Relaxed structures: PtCu3

In PtCu3, one Pt atom in 8 was replaced by Na, Hf or Ta. All runs used one cell of 32 atoms, in which the atoms and the lattice relaxed.

Na substituting for Pt in PtCu3 (Pm-3m), 1 in 8, relaxed in r2SCAN (VASP):
{"group": "Pm-3m", "cell": {"a": 7.395}, "sites": [["Cu", "12i", 0, 0.2534, 0.2534], ["Cu", "12j", 0.2503, 0.2503, 0.5], ["Na", "1a", 0, 0, 0], ["Pt", "1b", 0.5, 0.5, 0.5], ["Pt", "3c", 0, 0.5, 0.5], ["Pt", "3d", 0, 0, 0.5]]}

Na substituting for Pt in PtCu3 (Pm-3m), 1 in 8, relaxed in PBEsol (VASP):
{"group": "Pm-3m", "cell": {"a": 7.358}, "sites": [["Cu", "12i", 0, 0.2535, 0.2535], ["Cu", "12j", 0.2503, 0.2503, 0.5], ["Na", "1a", 0, 0, 0], ["Pt", "1b", 0.5, 0.5, 0.5], ["Pt", "3c", 0, 0.5, 0.5], ["Pt", "3d", 0, 0, 0.5]]}

Hf substituting for Pt in PtCu3 (Pm-3m), 1 in 8, relaxed in r2SCAN (VASP):
{"group": "Pm-3m", "cell": {"a": 7.406}, "sites": [["Cu", "12i", 0, 0.253, 0.253], ["Cu", "12j", 0.2511, 0.2511, 0.5], ["Hf", "1a", 0, 0, 0], ["Pt", "1b", 0.5, 0.5, 0.5], ["Pt", "3c", 0, 0.5, 0.5], ["Pt", "3d", 0, 0, 0.5]]}

Hf substituting for Pt in PtCu3 (Pm-3m), 1 in 8, relaxed in PBEsol (VASP):
{"group": "Pm-3m", "cell": {"a": 7.369}, "sites": [["Cu", "12i", 0, 0.253, 0.253], ["Cu", "12j", 0.2511, 0.2511, 0.5], ["Hf", "1a", 0, 0, 0], ["Pt", "1b", 0.5, 0.5, 0.5], ["Pt", "3c", 0, 0.5, 0.5], ["Pt", "3d", 0, 0, 0.5]]}

Ta substituting for Pt in PtCu3 (Pm-3m), 1 in 8, relaxed in r2SCAN (VASP):
{"group": "Pm-3m", "cell": {"a": 7.39}, "sites": [["Cu", "12i", 0, 0.2507, 0.2507], ["Cu", "12j", 0.251, 0.251, 0.5], ["Pt", "1b", 0.5, 0.5, 0.5], ["Pt", "3c", 0, 0.5, 0.5], ["Pt", "3d", 0, 0, 0.5], ["Ta", "1a", 0, 0, 0]]}

Ta substituting for Pt in PtCu3 (Pm-3m), 1 in 8, relaxed in PBEsol (VASP):
{"group": "Pm-3m", "cell": {"a": 7.353}, "sites": [["Cu", "12i", 0, 0.2508, 0.2508], ["Cu", "12j", 0.251, 0.251, 0.5], ["Pt", "1b", 0.5, 0.5, 0.5], ["Pt", "3c", 0, 0.5, 0.5], ["Pt", "3d", 0, 0, 0.5], ["Ta", "1a", 0, 0, 0]]}
